Relaxed structures: Ga3AlPAs3

In Ga3AlPAs3, every P atom was replaced by N or Sb. Each began in the structure of Ga3AlPAs3, and the atoms and the lattice relaxed within its symmetry.

Ga3AlNAs3 (Pm), relaxed in PBEsol (Quantum ESPRESSO):
{"group": "Pm", "cell": {"a": 5.278, "b": 3.807, "c": 7.678, "beta": 90.25}, "sites": [["Al", "1a", 0.0331, 0, 0.2942], ["As", "1a", 0.2441, 0, 0.0003], ["As", "1b", 0.7472, 0.5, 0.7296], ["As", "1b", 0.7511, 0.5, 0.2707], ["Ga", "1a", 0.0276, 0, 0.7096], ["Ga", "1b", 0.4315, 0.5, 0.4983], ["Ga", "1b", 0.5247, 0.5, 0.0001], ["N", "1a", 0.2406, 0, 0.4973]]}
